Relaxed structures: HfO2

In HfO2, every O atom was replaced by S or Se. Each began in the structure of HfO2, and the atoms and the lattice relaxed within its symmetry.

HfS2 (P42/nmc), unstable to distortion according to a learned potential, relaxed in PBE (Quantum ESPRESSO):
{"group": "P4_2/nmc", "origin": 2, "cell": {"a": 4.389, "c": 6.427}, "sites": [["Hf", "2b", 0.25, 0.75, 0.75], ["S", "4d", 0.25, 0.25, 0.4485]]}

HfSe2 (P42/nmc), unstable to distortion according to a learned potential, relaxed in PBE (Quantum ESPRESSO):
{"group": "P4_2/nmc", "origin": 2, "cell": {"a": 4.621, "c": 6.765}, "sites": [["Hf", "2b", 0.25, 0.75, 0.75], ["Se", "4d", 0.25, 0.25, 0.451]]}
